Relaxed structures: AlB2N3

In AlB2N3, every N atom was replaced by P, As or Sb. Each began in the structure of AlB2N3, and the atoms and the lattice relaxed within its symmetry.

AlB2P3 (Fmm2), unstable to distortion according to a learned potential, relaxed in rev-vdW-DF2 (VASP):
{"group": "Fmm2", "cell": {"a": 3.395, "b": 7.367, "c": 18.232}, "sites": [["Al", "4a", 0, 0, 0.3358], ["B", "4a", 0, 0, 0.0083], ["B", "4a", 0, 0, 0.6584], ["P", "4a", 0, 0, 0.1103], ["P", "4a", 0, 0, 0.4603], ["P", "4a", 0, 0, 0.7603]]}

AlB2As3 (Fmm2), unstable to distortion according to a learned potential, relaxed in rev-vdW-DF2 (VASP):
{"group": "Fmm2", "cell": {"a": 3.574, "b": 7.568, "c": 19.084}, "sites": [["Al", "4a", 0, 0, 0.3355], ["As", "4a", 0, 0, 0.1105], ["As", "4a", 0, 0, 0.4591], ["As", "4a", 0, 0, 0.7616], ["B", "4a", 0, 0, 0.0077], ["B", "4a", 0, 0, 0.659]]}
